Relaxed structures: Cs2CuIrCl6

In Cs2CuIrCl6, every Cl atom was replaced by Br or I. Each began in the structure of Cs2CuIrCl6, and the atoms and the lattice relaxed within its symmetry.

Cs2CuIrCl6 (Fm-3m), unstable to distortion according to a learned potential, relaxed in r2SCAN (VASP):
{"group": "Fm-3m", "cell": {"a": 9.94}, "sites": [["Cl", "24e", 0, 0, 0.2576], ["Cs", "8c", 0.25, 0.25, 0.25], ["Cu", "4a", 0, 0, 0], ["Ir", "4b", 0, 0, 0.5]]}

Cs2CuIrBr6 (Fm-3m), unstable to distortion according to a learned potential, relaxed in PBEsol (VASP):
{"group": "Fm-3m", "cell": {"a": 10.315}, "sites": [["Br", "24e", 0, 0, 0.2552], ["Cs", "8c", 0.25, 0.25, 0.25], ["Cu", "4a", 0, 0, 0], ["Ir", "4b", 0, 0, 0.5]]}

Cs2CuIrI6 (Fm-3m), unstable to distortion according to a learned potential, relaxed in PBEsol (VASP):
{"group": "Fm-3m", "cell": {"a": 11.052}, "sites": [["Cs", "8c", 0.25, 0.25, 0.25], ["Cu", "4a", 0, 0, 0], ["I", "24e", 0, 0, 0.2553], ["Ir", "4b", 0, 0, 0.5]]}

Cs2CuIrBr6 (Fm-3m), held on the lattice of Cs2CuIrCl6, relaxed in r2SCAN (VASP):
{"group": "Fm-3m", "cell": {"a": 9.942}, "sites": [["Br", "24e", 0, 0, 0.2512], ["Cs", "8c", 0.25, 0.25, 0.25], ["Cu", "4a", 0, 0, 0], ["Ir", "4b", 0, 0, 0.5]]}

Cs2CuIrBr6 (Fm-3m), held on the lattice of Cs2CuIrCl6, relaxed in PBEsol (VASP):
{"group": "Fm-3m", "cell": {"a": 9.785}, "sites": [["Br", "24e", 0, 0, 0.2501], ["Cs", "8c", 0.25, 0.25, 0.25], ["Cu", "4a", 0, 0, 0], ["Ir", "4b", 0, 0, 0.5]]}
